Relaxed structures: In3As2Sb

In In3As2Sb, every As atom was replaced by N or P. Each began in the structure of In3As2Sb, and the atoms and the lattice relaxed within its symmetry.

In3N2Sb (P31m), relaxed in PBEsol (VASP):
{"group": "P31m", "cell": {"a": 6.71, "c": 6.36}, "sites": [["In", "1a", 0, 0, 0.0264], ["In", "2b", "1/3", "2/3", 0.9263], ["In", "3c", 0, 0.7223, 0.5409], ["N", "1a", 0, 0, 0.3771], ["N", "3c", 0, 0.686, 0.8804], ["Sb", "2b", "1/3", "2/3", 0.3618]]}

In3P2Sb (P31m), relaxed in PBEsol (VASP):
{"group": "P31m", "cell": {"a": 7.435, "c": 7.068}, "sites": [["In", "1a", 0, 0, 0.0078], ["In", "2b", "1/3", "2/3", 0.9746], ["In", "3c", 0, 0.6903, 0.5147], ["P", "1a", 0, 0, 0.3725], ["P", "3c", 0, 0.6738, 0.8758], ["Sb", "2b", "1/3", "2/3", 0.3715]]}

In3P2Sb (P31m), held on the lattice of In3As2Sb, relaxed in r2SCAN (VASP):
{"group": "P31m", "cell": {"a": 7.646, "c": 7.267}, "sites": [["In", "1a", 0, 0, 0.0066], ["In", "2b", "1/3", "2/3", 0.9764], ["In", "3c", 0, 0.6901, 0.5136], ["P", "1a", 0, 0, 0.3744], ["P", "3c", 0, 0.6736, 0.8743], ["Sb", "2b", "1/3", "2/3", 0.3731]]}

In3P2Sb (P31m), held on the lattice of In3As2Sb, relaxed in PBEsol (VASP):
{"group": "P31m", "cell": {"a": 7.615, "c": 7.233}, "sites": [["In", "1a", 0, 0, 0.0066], ["In", "2b", "1/3", "2/3", 0.9759], ["In", "3c", 0, 0.6902, 0.5138], ["P", "1a", 0, 0, 0.3741], ["P", "3c", 0, 0.6736, 0.8746], ["Sb", "2b", "1/3", "2/3", 0.3731]]}
